Relaxed structures: NbSSe

In a sheet of NbSSe, a fraction x of the Se atoms was replaced by Te. Every composition used one cell of 12 atoms with 4 of these sites, and the atoms and the in-plane lattice relaxed.

A sheet of Nb4S4TeSe3, relaxed in PBEsol (VASP):
12
Lattice="0 -6.7528 0 5.8757 3.3764 0 0 0 16.3643" pbc="T T F"
Te 2.012 0 6.278
Se 2.032 -3.376 6.554
S 4.941 -1.694 6.65
S 4.941 1.694 6.65
Nb 0.945 -5.049 8.215
Nb 4.044 -3.376 8.212
Nb 0.945 -1.704 8.215
Nb 4.069 0 8.197
S 4.935 -1.689 9.764
Se 2.023 0 9.815
S 4.935 1.689 9.764
Se 2.026 -3.376 9.871

A sheet of Nb2S2TeSe, relaxed in PBEsol (VASP):
12
Lattice="0 -6.7804 0 5.9148 3.3902 0 0 0 16.4022" pbc="T T F"
Te 2.033 0 6.268
Se 2.047 -3.39 6.607
S 4.969 -1.701 6.646
S 4.969 1.701 6.646
Nb 0.938 -5.085 8.201
Nb 4.095 -3.39 8.211
Nb 0.938 -1.695 8.201
Nb 4.095 0 8.191
S 4.969 -1.689 9.756
Se 2.047 0 9.795
S 4.969 1.689 9.756
Te 2.033 -3.39 10.134

A sheet of Nb4S4Te3Se, relaxed in PBEsol (VASP):
12
Lattice="0 -6.6527 0 6.0021 3.3263 0 0 0 16.4401" pbc="T T F"
Te 2.082 -3.326 6.259
Te 2.103 0 6.332
S 5.051 -1.672 6.688
S 5.051 1.672 6.688
Nb 4.144 -3.326 8.24
Nb 4.188 0 8.248
Nb 0.908 -4.948 8.271
Nb 0.908 -1.704 8.271
S 5.047 -1.678 9.817
S 5.047 1.678 9.817
Se 2.072 -3.326 9.878
Te 2.065 0 10.133

A sheet of NbSTe, relaxed in PBEsol (VASP):
12
Lattice="0 -6.5028 0 6.0801 3.2514 0 0 0 16.4779" pbc="T T F"
Te 2.139 -3.251 6.295
Te 2.139 0 6.295
S 5.114 -1.626 6.646
S 5.114 1.626 6.646
Nb 0.855 -4.877 8.239
Nb 4.224 -3.251 8.239
Nb 0.855 -1.626 8.239
Nb 4.224 0 8.239
S 5.114 -1.626 9.832
S 5.114 1.626 9.832
Te 2.139 -3.251 10.183
Te 2.139 0 10.183
